Crystal record: Gd2Mn3Sb4S12 (Cm)

The starting structure is Crystallography Open Database 4316010.

VASP relaxed the atoms and the lattice in PBE+U, with PBE PAW potentials (S, Mn_pv, Sb, Gd), a 520 eV cutoff, Gaussian smearing of 0.05 eV, U = 6 eV on Gd f and 6×6×6 k-points along the computed cell's own vectors. The spins are collinear and spin–orbit coupling is left out, so no moment has an orbital part. An atom's moment is the part within a sphere round it, so the atoms' moments needn't add up to the cell's. In a test, such moments on V to Ni lay typically 0.2 to 0.4 μB from measured ordered moments. In a test, a search of spin orders like the one below ended with antiparallel spins for three in four known antiferromagnets, and with parallel ones for seven in eight ferromagnets.

Computing times, on virtual CPUs of a shared server
Method | k-points | Work | Runs | Total CPU time
PBE+U (VASP) | 6×6×6 | 1 cell of 21 atoms, relaxed | 8 | 50 h
A total includes any relaxation, mostly from another method's geometry, and further runs for band edges, spin states, other properties or references, whose cells and meshes can differ.

The relaxed crystal lies within 0.1 Å of the higher symmetry C2/m. In a test of crystals so near a higher symmetry, about one in twenty had stopped over 1 meV per atom short of its minimum. The PBE+U formation energy is against the pure elements, each relaxed by the same method. It includes the fitted corrections of Wang et al. (2021) that the Materials Project uses: −0.503 eV for each S. In a test on known compounds, such values lay typically 0.05 eV per atom from measured enthalpies, and over 0.18 in one case of ten. It doesn't show whether the crystal is stable against other compounds.

The crystal is monoclinic (Cm). Its 21-atom cell in fractional coordinates:
a, b, c = 3.867, 10.179, 12.127 Å; α, β, γ = 83.31°, 99.17°, 100.95°
S 0.9429 0.0834 0.8024
S 0.0579 0.918 0.1978
S 0.3971 0.8185 0.9758
S 0.6036 0.1822 0.0249
S 0.1724 0.4455 0.8993
S 0.829 0.5564 0.1015
S 0.5905 0.5264 0.6547
S 0.4096 0.4736 0.3456
S 0.7408 0.195 0.2865
S 0.259 0.805 0.713
S 0.6559 0.8599 0.4519
S 0.3429 0.1394 0.5464
Mn 0.8007 0.9895 0.6118
Mn 0.1978 0.009 0.3866
Mn 0.9997 0.9988 0.0005
Sb 0.8918 0.3365 0.4471
Sb 0.1079 0.6627 0.5531
Sb 0.5414 0.2644 0.8183
Sb 0.4589 0.7355 0.1823
Gd 0.7589 0.6542 0.8636
Gd 0.2413 0.3459 0.1368

Spin moments in μB, in the same order of atoms:
PBE+U: −0.02 −0.02 −0.06 −0.06 −0.04 −0.03 0.00 −0.03 0.02 −0.05 0.01 −0.03 −4.20 4.16 −4.27 −0.02 0.01 −0.02 −0.01 6.84 6.87

Property | Method and value
Net spin moment of the 21-atom cell | PBE+U gives 9.00 μB
Formation energy | PBE+U gives −1.043 eV/atom
Volume | PBE+U gives 21.95 Å³ per atom

In PBE+U the state given has antiparallel spins that don't cancel, and a gap at the computed k-points. Its spins started with sizes of 5 μB on Mn and 7 μB on Gd. The crystal was first relaxed from a start with parallel spins, and two other patterns of signs were then tried at that geometry. The lower lay 9 meV per atom of Gd or Mn below the first state, so it was relaxed in its turn and is the one given. The first had parallel spins, with a net moment of 29.00 μB for this cell. So small a difference leaves the true order open. The relaxation kept the symmetry of the atoms and their starting spins. Any distortions of under 0.02 Å were then averaged out. The crystal started in the space group C2/m and ended in Cm. That change may belong to this one state at 0 K, and need not be seen in a sample.